Relaxed structures: ScAgSnS4

One point defect at a time was put into ScAgSnS4: Ag vacancy; Ag-on-Sn antisite. The perfect cell has 28 atoms. Its lattice was held, and the atoms relaxed.

A neutral Ag vacancy in ScAgSnS4 (Imma), 28-atom cell, relaxed in r2SCAN:
27
Lattice="-7.5756 0 0 0 -7.6356 0 0 0 10.7762" pbc="T T T"
Sn 0 -7.568 0.014
Sn 0 -3.885 0.014
S -5.837 -1.909 0.064
S -1.738 -1.909 0.064
S 0 -3.644 2.574
S 0 -0.174 2.574
Sc -5.612 -1.909 2.685
Sc -1.963 -1.909 2.685
S -3.788 -3.716 2.794
S -3.788 -0.101 2.794
Ag 0 -5.727 3.925
Sn -3.788 -7.627 5.315
Sn -3.788 -3.827 5.315
S -5.554 -1.909 5.314
S -2.022 -1.909 5.314
S -5.559 -5.727 5.482
S -2.017 -5.727 5.482
Ag 0 -1.909 6.842
S -3.788 -7.493 7.918
S -3.788 -3.96 7.918
Sc -5.67 -5.727 8.147
Sc -1.906 -5.727 8.147
S 0 -7.475 8.203
S 0 -3.979 8.203
Ag -3.788 -1.909 9.347
S -5.787 -5.727 10.75
S -1.789 -5.727 10.75

A neutral Ag vacancy in ScAgSnS4 (Imma), 28-atom cell, relaxed in PBEsol:
27
Lattice="-7.472 0 0 0 -7.5863 0 0 0 10.6836" pbc="T T T"
Sn 0 -7.515 0.01
Sn 0 -3.864 0.01
S -5.735 -1.897 0.066
S -1.737 -1.897 0.066
S 0 -3.632 2.571
S 0 -0.161 2.571
S -3.736 -3.699 2.74
Sc -5.537 -1.897 2.664
Sc -1.935 -1.897 2.664
S -3.736 -0.094 2.74
Ag 0 -5.69 3.899
Sn -3.736 -7.576 5.263
Sn -3.736 -3.804 5.263
S -5.505 -1.897 5.267
S -1.967 -1.897 5.267
S -5.508 -5.69 5.442
S -1.964 -5.69 5.442
Ag 0 -1.897 6.785
S -3.736 -7.454 7.868
S -3.736 -3.925 7.868
S 0 -7.432 8.107
Sc -5.589 -5.69 8.086
Sc -1.883 -5.69 8.086
S 0 -3.947 8.107
Ag -3.736 -1.897 9.264
S -5.677 -5.69 10.663
S -1.795 -5.69 10.663

A neutral Ag vacancy in ScAgSnS4 (Imma), 28-atom cell, relaxed in r2SCAN+D3(BJ)-ATM:
27
Lattice="-7.5402 0 0 0 -7.6059 0 0 0 10.7321" pbc="T T T"
Sn 0 -7.537 0.018
Sn 0 -3.872 0.018
S -5.807 -1.901 0.06
S -1.733 -1.901 0.06
S 0 -3.631 2.571
S 0 -0.172 2.571
Sc -5.583 -1.901 2.67
Sc -1.957 -1.901 2.67
S -3.77 -3.715 2.768
S -3.77 -0.088 2.768
Ag 0 -5.704 3.911
Sn -3.77 -7.595 5.286
Sn -3.77 -3.813 5.286
S -5.532 -1.901 5.289
S -2.008 -1.901 5.289
S -5.539 -5.704 5.462
S -2.001 -5.704 5.462
Ag 0 -1.901 6.814
S -3.77 -7.468 7.886
S -3.77 -3.94 7.886
Sc -5.641 -5.704 8.12
Sc -1.9 -5.704 8.12
S 0 -7.447 8.168
S 0 -3.962 8.168
Ag -3.77 -1.901 9.308
S -5.747 -5.704 10.719
S -1.793 -5.704 10.719

A neutral Ag-on-Sn antisite in ScAgSnS4 (Imma), 28-atom cell, relaxed in r2SCAN:
{"group": "P2/m", "cell": {"a": 7.636, "b": 7.576, "c": 10.776, "beta": 90.0}, "sites": [["Ag", "1d", 0.5, 0, 0], ["Ag", "2m", 0.2544, 0, 0.6382], ["Ag", "2n", 0.2463, 0.5, 0.8701], ["S", "2m", 0.0236, 0, 0.2401], ["S", "2m", 0.4813, 0, 0.2317], ["S", "2n", 0.0203, 0.5, 0.264], ["S", "2n", 0.4815, 0.5, 0.2618], ["S", "4o", 0.2462, 0.233, 0.0063], ["S", "4o", 0.2519, 0.2665, 0.493], ["Sc", "4o", 0.2531, 0.2481, 0.2463], ["Sn", "1a", 0, 0, 0], ["Sn", "1f", 0, 0.5, 0.5], ["Sn", "1h", 0.5, 0.5, 0.5]]}

A neutral Ag-on-Sn antisite in ScAgSnS4 (Imma), 28-atom cell, relaxed in PBEsol:
{"group": "P2/m", "cell": {"a": 7.586, "b": 7.472, "c": 10.684, "beta": 90.0}, "sites": [["Ag", "1d", 0.5, 0, 0], ["Ag", "2m", 0.2526, 0, 0.6376], ["Ag", "2n", 0.2453, 0.5, 0.8689], ["S", "2m", 0.0239, 0, 0.2425], ["S", "2m", 0.4846, 0, 0.2324], ["S", "2n", 0.0207, 0.5, 0.2616], ["S", "2n", 0.4833, 0.5, 0.2597], ["S", "4o", 0.2488, 0.2345, 0.0053], ["S", "4o", 0.2519, 0.2628, 0.4923], ["Sc", "4o", 0.2549, 0.2477, 0.2453], ["Sn", "1a", 0, 0, 0], ["Sn", "1f", 0, 0.5, 0.5], ["Sn", "1h", 0.5, 0.5, 0.5]]}

A neutral Ag-on-Sn antisite in ScAgSnS4 (Imma), 28-atom cell, relaxed in r2SCAN+D3(BJ)-ATM:
{"group": "P2/m", "cell": {"a": 7.606, "b": 7.54, "c": 10.732, "beta": 90.0}, "sites": [["Ag", "1d", 0.5, 0, 0], ["Ag", "2m", 0.2541, 0, 0.6381], ["Ag", "2n", 0.2463, 0.5, 0.87], ["S", "2m", 0.0234, 0, 0.2405], ["S", "2m", 0.482, 0, 0.2319], ["S", "2n", 0.0201, 0.5, 0.2636], ["S", "2n", 0.4821, 0.5, 0.2615], ["S", "4o", 0.2464, 0.2334, 0.006], ["S", "4o", 0.2519, 0.2658, 0.4931], ["Sc", "4o", 0.2534, 0.2482, 0.2462], ["Sn", "1a", 0, 0, 0], ["Sn", "1f", 0, 0.5, 0.5], ["Sn", "1h", 0.5, 0.5, 0.5]]}
